Relaxed structures: GaF3

In GaF3, one Ga atom in 8 was replaced by Co, Cd or Hg. All runs used one cell of 32 atoms, in which the atoms and the lattice relaxed.

GaF3 (R-3c), relaxed in r2SCAN (our DFT code):
{"group": "R-3c", "cell": {"a": 4.936, "c": 13.103}, "sites": [["F", "18e", 0, 0.3806, 0.75], ["Ga", "6b", 0, 0, 0]]}

Co substituting for Ga in GaF3 (R-3c), 1 in 8, spin-polarized, relaxed in r2SCAN (our DFT code):
{"group": "R-3", "cell": {"a": 9.882, "c": 13.126}, "sites": [["Co", "3a", 0, 0, 0], ["F", "18f", 0.0006, 0.1907, 0.2496], ["F", "18f", 0.001, 0.3102, 0.749], ["F", "18f", 0.0224, 0.1675, 0.9157], ["F", "18f", 0.0246, 0.8577, 0.4168], ["Ga", "3b", 0, 0, 0.5], ["Ga", "9d", 0, 0.5, 0.5], ["Ga", "9e", 0, 0.5, 0]]}

Co substituting for Ga in GaF3 (R-3c), 1 in 8, spin-polarized, relaxed in PBE (GPAW):
{"group": "R-3", "cell": {"a": 10.189, "c": 13.387}, "sites": [["Co", "3a", 0, 0, 0], ["F", "18f", 0.0003, 0.1919, 0.2499], ["F", "18f", 0.0004, 0.3085, 0.7495], ["F", "18f", 0.0252, 0.1667, 0.9162], ["F", "18f", 0.0254, 0.8587, 0.4167], ["Ga", "3b", 0, 0, 0.5], ["Ga", "9d", 0, 0.5, 0.5], ["Ga", "9e", 0, 0.5, 0]]}

Cd substituting for Ga in GaF3 (R-3c), 1 in 8, spin-polarized, relaxed in r2SCAN (our DFT code):
{"group": "R-3", "cell": {"a": 9.921, "c": 13.357}, "sites": [["Cd", "3a", 0, 0, 0], ["F", "18f", 0.0038, 0.1926, 0.2481], ["F", "18f", 0.0083, 0.1751, 0.9061], ["F", "18f", 0.0089, 0.3145, 0.7426], ["F", "18f", 0.0316, 0.8632, 0.418], ["Ga", "3b", 0, 0, 0.5], ["Ga", "9d", 0, 0.5, 0.5], ["Ga", "9e", 0, 0.5, 0]]}

Hg substituting for Ga in GaF3 (R-3c), 1 in 8, spin-polarized, relaxed in r2SCAN (our DFT code):
{"group": "R-3", "cell": {"a": 9.9, "c": 13.424}, "sites": [["F", "18f", 0.0038, 0.1751, 0.904], ["F", "18f", 0.0039, 0.1924, 0.2481], ["F", "18f", 0.0111, 0.316, 0.7413], ["F", "18f", 0.0327, 0.8638, 0.4183], ["Ga", "3b", 0, 0, 0.5], ["Ga", "9d", 0, 0.5, 0.5], ["Ga", "9e", 0, 0.5, 0], ["Hg", "3a", 0, 0, 0]]}

Hg substituting for Ga in GaF3 (R-3c), 1 in 8, spin-polarized, relaxed in PBE (GPAW):
{"group": "R-3", "cell": {"a": 10.23, "c": 13.658}, "sites": [["F", "18f", 0.0043, 0.1945, 0.2475], ["F", "18f", 0.0061, 0.175, 0.9051], ["F", "18f", 0.0102, 0.3133, 0.7415], ["F", "18f", 0.0333, 0.8649, 0.4181], ["Ga", "3b", 0, 0, 0.5], ["Ga", "9d", 0, 0.5, 0.5], ["Ga", "9e", 0, 0.5, 0], ["Hg", "3a", 0, 0, 0]]}
